Relaxed structures: NiCu3Al2

In NiCu3Al2, a fraction x of the Ni atoms was replaced by Co. Every composition used one cell of 12 atoms with 2 of these sites, and the atoms and the lattice relaxed.

NiCu3Al2 (C2/m), relaxed in PBEsol (VASP):
{"group": "C2/m", "cell": {"a": 4.598, "b": 2.654, "c": 12.184, "beta": 90.02}, "sites": [["Al", "4i", 0.1665, 0.5, 0.6715], ["Cu", "2c", 0, 0, 0.5], ["Cu", "4i", 0.1666, 0.5, 0.1603], ["Ni", "2a", 0, 0, 0]]}

NiCu3Al2 (C2/m), relaxed in r2SCAN (VASP):
{"group": "C2/m", "cell": {"a": 4.597, "b": 2.656, "c": 12.221, "beta": 90.06}, "sites": [["Al", "4i", 0.166, 0.5, 0.6712], ["Cu", "2c", 0, 0, 0.5], ["Cu", "4i", 0.1676, 0.5, 0.1608], ["Ni", "2a", 0, 0, 0]]}

CoNiCu6Al4 (C2/m), spin-polarized, relaxed in r2SCAN (VASP):
{"group": "C2/m", "cell": {"a": 25.051, "b": 2.663, "c": 4.593, "beta": 100.47}, "sites": [["Al", "4i", 0.1646, 0.5, 0.3309], ["Al", "4i", 0.1653, 0, 0.8311], ["Co", "2a", 0, 0, 0], ["Cu", "4i", 0.0811, 0, 0.4149], ["Cu", "4i", 0.0818, 0.5, 0.9122], ["Cu", "4i", 0.2499, 0, 0.2501], ["Ni", "2d", 0, 0.5, 0.5]]}

CoCu3Al2 (C2/m), spin-polarized, relaxed in PBEsol (VASP):
{"group": "C2/m", "cell": {"a": 4.572, "b": 2.641, "c": 12.328, "beta": 90.0}, "sites": [["Al", "4i", 0.1667, 0.5, 0.6701], ["Co", "2a", 0, 0, 0], ["Cu", "2c", 0, 0, 0.5], ["Cu", "4i", 0.1664, 0.5, 0.1622]]}
